Relaxed structures: WMoSe2Te2

The amount of Sb in WMoSe2Te2 was varied, by putting it in place of one Se atom in cells of 24 and 12 atoms. In each cell the atoms and the lattice relaxed.

Sb substituting for Se in WMoSe2Te2 (P-6m2), 12.5% Sb, relaxed in rev-vdW-DF2 (VASP):
{"group": "P3m1", "cell": {"a": 6.894, "c": 13.323}, "sites": [["Mo", "1c", "2/3", "1/3", 0.5011], ["Mo", "3d", 0.1701, 0.3402, 0.4994], ["Sb", "1a", 0, 0, 0.6381], ["Se", "1a", 0, 0, 0.3821], ["Se", "3d", 0.0011, 0.5006, 0.6217], ["Se", "3d", 0.5016, 0.0032, 0.3772], ["Te", "1c", "2/3", "1/3", 0.1378], ["Te", "1c", "2/3", "1/3", 0.8594], ["Te", "3d", 0.1664, 0.3327, 0.8594], ["Te", "3d", 0.1666, 0.3331, 0.1383], ["W", "1a", 0, 0, 0.9983], ["W", "3d", 0.0002, 0.5001, 0.9984]]}

Sb substituting for Se in WMoSe2Te2 (P-6m2), 25% Sb, spin-polarized, relaxed in rev-vdW-DF2 (VASP):
12
Lattice="3.4225 0 0 -1.7113 2.964 0 0 0 27.3995" pbc="T T T"
Te 1.711 0.988 1.835
Se 0 1.976 4.976
Mo 1.711 0.988 6.544
Sb 0 1.976 8.61
Te 1.711 0.988 11.954
W 0 1.976 13.83
Te 1.711 0.988 15.699
Se 0 1.976 18.956
Mo 1.711 0.988 20.595
Se 0 1.976 22.232
Te 1.711 0.988 25.497
W 0 1.976 27.368
